Relaxed structures: Sc3NO3

In Sc3NO3, one O atom in 12 (site 3 of 3) was replaced by H, F or Cl. All runs used one cell of 28 atoms, in which the atoms and the lattice relaxed.

Sc3NO3 (P21/m), relaxed in r2SCAN:
{"group": "P2_1/m", "cell": {"a": 5.951, "b": 3.143, "c": 8.727, "beta": 100.1}, "sites": [["N", "2e", 0.1589, 0.25, 0.6299], ["O", "2e", 0.015, 0.25, 0.1215], ["O", "2e", 0.3476, 0.75, 0.3848], ["O", "2e", 0.4516, 0.75, 0.8809], ["Sc", "2e", 0.0866, 0.25, 0.359], ["Sc", "2e", 0.233, 0.25, 0.9433], ["Sc", "2e", 0.4107, 0.75, 0.6489]]}

Sc3NO3 (P21/m), relaxed in PBEsol:
{"group": "P2_1/m", "cell": {"a": 5.922, "b": 3.128, "c": 8.666, "beta": 100.13}, "sites": [["N", "2e", 0.159, 0.25, 0.6302], ["O", "2e", 0.0155, 0.25, 0.1215], ["O", "2e", 0.3474, 0.75, 0.3846], ["O", "2e", 0.4516, 0.75, 0.8813], ["Sc", "2e", 0.087, 0.25, 0.3594], ["Sc", "2e", 0.2326, 0.25, 0.9425], ["Sc", "2e", 0.4111, 0.75, 0.6488]]}

Sc3NO3 (P21/m), relaxed in r2SCAN+rVV10:
{"group": "P2_1/m", "cell": {"a": 5.937, "b": 3.137, "c": 8.7, "beta": 100.12}, "sites": [["N", "2e", 0.1591, 0.25, 0.6302], ["O", "2e", 0.0157, 0.25, 0.1215], ["O", "2e", 0.3475, 0.75, 0.3847], ["O", "2e", 0.4521, 0.75, 0.8811], ["Sc", "2e", 0.0869, 0.25, 0.3591], ["Sc", "2e", 0.233, 0.25, 0.9432], ["Sc", "2e", 0.4111, 0.75, 0.6489]]}

H substituting for O (site 3 of 3) in Sc3NO3 (P21/m), 1 in 12, relaxed in r2SCAN:
28
Lattice="0 -6.3255 0 5.9303 -3.1627 -0.0063 -1.5276 3.1627 8.5841" pbc="T T T"
Sc 4.474 -5.539 0.472
Sc 4.474 -2.367 0.472
O 3.077 -7.116 1.023
O -0.089 -3.953 1.047
O 3.076 -3.953 0.985
O -0.088 -0.791 1.046
Sc 2.946 -3.953 2.935
Sc 2.954 -0.791 3.029
Sc -0.033 -3.953 3.096
Sc -0.052 -0.791 3.097
N 4.406 -5.521 3.204
N 4.406 -2.386 3.204
O 1.479 -5.517 3.336
O 1.479 -2.39 3.336
H 2.928 -3.953 5.265
O 2.929 -0.791 5.282
N -0.002 -3.953 5.409
N -0.036 -0.791 5.43
Sc 4.466 -5.597 5.485
Sc 4.466 -2.31 5.485
Sc 1.416 -2.312 5.556
Sc 1.416 0.731 5.556
O 4.487 -5.529 7.531
O 4.487 -2.378 7.531
O 1.342 -2.383 7.555
O 1.342 0.802 7.555
Sc -0.038 -3.953 8.101
Sc -0.073 -0.791 8.067

H substituting for O (site 3 of 3) in Sc3NO3 (P21/m), 1 in 12, relaxed in PBEsol:
28
Lattice="0 -6.2953 0 5.9008 -3.1477 -0.0069 -1.521 3.1477 8.5175" pbc="T T T"
Sc 4.452 -5.513 0.476
Sc 4.452 -2.356 0.476
O 3.063 -7.082 1.012
O -0.086 -3.935 1.039
O 3.061 -3.935 0.975
O -0.084 -0.787 1.037
Sc 2.929 -3.935 2.916
Sc 2.936 -0.787 3.007
Sc -0.031 -3.935 3.076
Sc -0.05 -0.787 3.077
N 4.384 -5.495 3.176
N 4.384 -2.375 3.176
O 1.47 -5.491 3.308
O 1.47 -2.379 3.308
H 2.914 -3.935 5.214
O 2.915 -0.787 5.243
Sc 4.441 -5.57 5.439
N -0.004 -3.935 5.371
Sc 4.441 -2.3 5.439
N -0.037 -0.787 5.39
Sc 1.411 -2.302 5.512
Sc 1.411 0.728 5.512
O 4.461 -5.502 7.472
O 1.335 -2.372 7.499
O 4.461 -2.367 7.472
O 1.335 0.798 7.499
Sc -0.042 -3.935 8.03
Sc -0.074 -0.787 7.999

H substituting for O (site 3 of 3) in Sc3NO3 (P21/m), 1 in 12, relaxed in r2SCAN+rVV10:
28
Lattice="0 -6.3137 0 5.9157 -3.1569 -0.0071 -1.5251 3.1569 8.5571" pbc="T T T"
Sc 4.463 -5.529 0.472
Sc 4.463 -2.363 0.472
O 3.067 -7.103 1.018
O -0.084 -3.946 1.044
O 3.066 -3.946 0.98
O -0.083 -0.789 1.043
Sc 2.936 -3.946 2.926
Sc 2.943 -0.789 3.019
Sc -0.032 -3.946 3.087
Sc -0.05 -0.789 3.088
N 4.394 -5.511 3.19
N 4.394 -2.382 3.19
O 1.474 -5.507 3.324
O 1.474 -2.385 3.324
H 2.92 -3.946 5.248
O 2.922 -0.789 5.265
N -0.002 -3.946 5.395
N -0.037 -0.789 5.415
Sc 4.452 -5.586 5.466
Sc 1.414 -2.309 5.539
Sc 4.452 -2.307 5.466
Sc 1.414 0.731 5.539
O 4.471 -5.519 7.506
O 1.341 -2.379 7.532
O 4.471 -2.373 7.506
O 1.341 0.8 7.532
Sc -0.074 -0.789 8.041
Sc -0.041 -3.946 8.073

F substituting for O (site 3 of 3) in Sc3NO3 (P21/m), 1 in 12, relaxed in r2SCAN:
28
Lattice="0 -6.3274 0 5.9431 -3.1637 -0.009 -1.5349 3.1637 8.5907" pbc="T T T"
Sc 4.486 -5.542 0.468
Sc 4.486 -2.367 0.468
O 3.086 -7.118 1.019
O -0.09 -3.955 1.044
O 3.085 -3.955 0.978
O -0.09 -0.791 1.043
Sc 2.955 -3.955 2.919
Sc 2.96 -0.791 3.028
Sc -0.035 -3.955 3.095
Sc -0.05 -0.791 3.094
N 4.415 -5.521 3.201
N 4.415 -2.388 3.201
O 1.483 -5.515 3.34
O 1.483 -2.394 3.34
F 2.93 -3.955 5.337
O 2.931 -0.791 5.282
N -0.01 -3.955 5.414
N -0.04 -0.791 5.433
Sc 4.476 -5.6 5.483
Sc 4.476 -2.309 5.483
Sc 1.407 -2.311 5.56
Sc 1.407 0.729 5.56
O 4.496 -5.532 7.532
O 4.496 -2.377 7.532
O 1.339 -2.383 7.558
O 1.339 0.801 7.558
Sc -0.043 -3.955 8.105
Sc -0.079 -0.791 8.07

F substituting for O (site 3 of 3) in Sc3NO3 (P21/m), 1 in 12, relaxed in PBEsol:
28
Lattice="0 -6.2974 0 5.9151 -3.1487 -0.0099 -1.5289 3.1487 8.5264" pbc="T T T"
Sc 4.466 -5.516 0.471
Sc 4.466 -2.356 0.471
O 3.073 -7.085 1.008
O -0.088 -3.936 1.035
O 3.072 -3.936 0.967
O -0.086 -0.787 1.034
Sc 2.939 -3.936 2.898
Sc 2.944 -0.787 3.005
Sc -0.033 -3.936 3.075
Sc -0.048 -0.787 3.074
N 4.395 -5.495 3.173
N 4.395 -2.377 3.173
O 1.475 -5.489 3.313
O 1.475 -2.383 3.313
O 2.917 -0.787 5.244
F 2.915 -3.936 5.303
Sc 4.451 -5.573 5.437
N -0.012 -3.936 5.376
Sc 4.451 -2.299 5.437
N -0.041 -0.787 5.394
Sc 1.401 -2.3 5.517
Sc 1.401 0.726 5.517
O 4.472 -5.506 7.474
O 1.33 -2.371 7.504
O 4.472 -2.366 7.474
O 1.33 0.797 7.504
Sc -0.047 -3.936 8.036
Sc -0.08 -0.787 8.003

F substituting for O (site 3 of 3) in Sc3NO3 (P21/m), 1 in 12, relaxed in r2SCAN+rVV10:
28
Lattice="0 -6.3154 0 5.928 -3.1577 -0.0099 -1.5323 3.1577 8.5628" pbc="T T T"
Sc 4.474 -5.531 0.468
Sc 4.474 -2.363 0.468
O 3.076 -7.105 1.014
O -0.085 -3.947 1.041
O 3.075 -3.947 0.973
O -0.085 -0.789 1.04
Sc 2.945 -3.947 2.91
Sc 2.95 -0.789 3.016
Sc -0.034 -3.947 3.085
Sc -0.049 -0.789 3.085
N 4.403 -5.511 3.186
N 4.403 -2.383 3.186
O 1.479 -5.505 3.328
O 1.479 -2.389 3.328
F 2.922 -3.947 5.318
O 2.923 -0.789 5.265
N -0.01 -3.947 5.399
N -0.041 -0.789 5.418
Sc 4.461 -5.589 5.463
Sc 1.405 -2.308 5.542
Sc 4.461 -2.306 5.463
Sc 1.405 0.729 5.542
O 4.479 -5.521 7.506
O 1.337 -2.379 7.535
O 4.479 -2.373 7.506
O 1.337 0.8 7.535
Sc -0.079 -0.789 8.043
Sc -0.046 -3.947 8.076

Cl substituting for O (site 3 of 3) in Sc3NO3 (P21/m), 1 in 12, relaxed in r2SCAN:
28
Lattice="0 -6.4534 0 6.0553 -3.2267 0.0072 -1.5404 3.2267 8.523" pbc="T T T"
Sc 4.572 -5.643 0.474
Sc 4.572 -2.424 0.474
O 3.184 -7.26 0.989
O -0.116 -4.033 1.003
O 3.176 -4.033 0.984
O -0.11 -0.807 1.028
Sc 3.033 -4.033 2.91
Sc -0.008 -4.033 3.039
Sc 3.037 -0.807 2.994
Sc -0.059 -0.807 3.053
N 4.514 -5.639 3.159
N 4.514 -2.428 3.159
O 1.524 -5.63 3.286
O 1.524 -2.437 3.286
O 2.996 -0.807 5.23
N 0.026 -4.033 5.334
Sc 4.623 -5.793 5.438
Sc 4.623 -2.274 5.438
N -0.057 -0.807 5.355
Sc 1.387 -2.277 5.502
Sc 1.387 0.664 5.502
Cl 3.008 -4.033 5.695
O 4.647 -5.684 7.5
O 1.326 -2.388 7.513
O 4.647 -2.383 7.5
O 1.326 0.774 7.513
Sc -0.073 -0.807 8.015
Sc -0.016 -4.033 8.051

Cl substituting for O (site 3 of 3) in Sc3NO3 (P21/m), 1 in 12, relaxed in PBEsol:
28
Lattice="0 -6.4215 0 6.0215 -3.2108 0.0052 -1.5347 3.2108 8.4538" pbc="T T T"
Sc 4.545 -5.615 0.475
Sc 4.545 -2.412 0.475
O 3.164 -7.224 0.976
O -0.119 -4.013 0.993
O 3.154 -4.013 0.973
O -0.109 -0.803 1.015
Sc 3.013 -4.013 2.892
Sc -0.006 -4.013 3.016
Sc -0.058 -0.803 3.029
Sc 3.016 -0.803 2.969
N 4.488 -5.61 3.128
N 4.488 -2.416 3.128
O 1.515 -5.601 3.256
O 1.515 -2.426 3.256
O 2.979 -0.803 5.188
N 0.027 -4.013 5.294
N -0.061 -0.803 5.314
Sc 4.592 -5.762 5.386
Sc 4.592 -2.265 5.386
Sc 1.382 -2.267 5.454
Sc 1.382 0.662 5.454
Cl 2.991 -4.013 5.67
O 4.618 -5.653 7.437
O 4.618 -2.374 7.437
O 1.32 -2.376 7.454
O 1.32 0.771 7.454
Sc -0.077 -0.803 7.943
Sc -0.019 -4.013 7.975

Cl substituting for O (site 3 of 3) in Sc3NO3 (P21/m), 1 in 12, relaxed in r2SCAN+rVV10:
28
Lattice="0 -6.4419 0 6.0393 -3.221 0.0056 -1.5386 3.221 8.4938" pbc="T T T"
Sc 4.558 -5.632 0.471
Sc 4.558 -2.42 0.471
O 3.171 -7.247 0.983
O -0.115 -4.026 0.998
O 3.162 -4.026 0.979
O -0.107 -0.805 1.023
Sc 3.021 -4.026 2.902
Sc -0.008 -4.026 3.028
Sc -0.058 -0.805 3.042
Sc 3.025 -0.805 2.982
N 4.501 -5.629 3.144
N 4.501 -2.423 3.144
O 1.519 -5.62 3.272
O 1.519 -2.432 3.272
O 2.987 -0.805 5.213
N 0.027 -4.026 5.318
N -0.059 -0.805 5.339
Sc 4.608 -5.782 5.416
Sc 4.608 -2.27 5.416
Sc 1.385 -2.273 5.483
Sc 1.385 0.663 5.483
Cl 3 -4.026 5.681
O 4.631 -5.674 7.473
O 1.326 -2.383 7.489
O 4.631 -2.379 7.473
O 1.326 0.772 7.489
Sc -0.019 -4.026 8.022
Sc -0.074 -0.805 7.988
